Crystal record: Al3Se3S (R-3m)

This crystal was derived from In3S4 (Fd-3m) by replacing 75% of the S by Se in an ordered pattern, then replacing In by Al.

The geometry is from r2SCAN (our DFT code, 500 eV cutoff) under symmetry constraints. Values from PBEsol (our DFT code) and the machine-learned potential SevenNet-0 follow a separate relaxation.

Computing times, on virtual CPUs of a shared AMD EPYC server
Method | k-points | One run
r2SCAN (our DFT code) | 5×5×5 | 89 s on 1 CPU
PBEsol (our DFT code) | 5×5×5 | 31 s on 1 CPU
SCAN (VASP) | 5×5×5 | not given
TM (VASP) | 5×5×5 | not given
HSE06 (our DFT code) | 5×5×5 | 62 s on 8 CPUs
SevenNet-0 | n/a | under 1 s on 1 CPU
One run is the wall time to compute the 14-atom cell from scratch, at fixed geometry with those k-points, plus any analysis of its bands, orbitals and charges, which differs between methods.

The formation energy's elemental references include the S8 molecule. The density of states is a broadened average over interpolated bands, and can be 20% or more from the value at the Fermi level itself.

The crystal is trigonal (R-3m). Its primitive cell in extended XYZ format, in Å:
14
Lattice="0 5.2268 5.2268 5.262 -0.0352 5.262 5.2268 5.2268 0" pbc="T T T"
Se 9.223 9.18 9.223
Se 3.888 3.843 3.888
Se 3.888 6.566 6.611
Se 9.223 6.458 6.5
Se 6.5 6.458 9.223
Se 6.611 6.566 3.888
S 6.697 3.757 6.697
S 6.414 9.266 6.414
Al 7.741 7.939 7.741
Al 5.37 5.084 5.37
Al 1.311 1.302 1.311
Al 1.311 3.916 3.925
Al 3.925 3.916 1.311
Al 3.942 1.285 3.942

Formation energy (eV/atom): r2SCAN gives −0.868, PBEsol gives −0.769, SevenNet-0 gives −0.824
Volume per atom (Å³): r2SCAN gives 20.61, PBEsol gives 20.42, SevenNet-0 gives 20.99
Bulk modulus (GPa): r2SCAN gives 74, PBEsol gives 72, SevenNet-0 gives 69
Density of states within 0.4 eV of E_F (states/eV per atom): r2SCAN gives 0.25, PBEsol gives 0.26
Shear modulus (GPa): r2SCAN gives 23, PBEsol gives 19, SevenNet-0 gives 27

It has no band gap in r2SCAN. It has none in HSE06 either.

At 0 K, PBEsol finds no imaginary vibration at the zone centre.